Relaxed structures: AuSbTe2

In AuSbTe2, every Te atom was replaced by S or Se. Each began in the structure of AuSbTe2, and the atoms and the lattice relaxed within its symmetry.

AuSbSe2 (R3m), held on the lattice of AuSbTe2, relaxed in PBEsol (VASP):
{"group": "R3m", "cell": {"a": 4.143, "c": 21.293}, "sites": [["Au", "3a", 0, 0, 0.384], ["Sb", "3a", 0, 0, 0.6344], ["Se", "3a", 0, 0, 0.0869], ["Se", "3a", 0, 0, 0.8947]]}
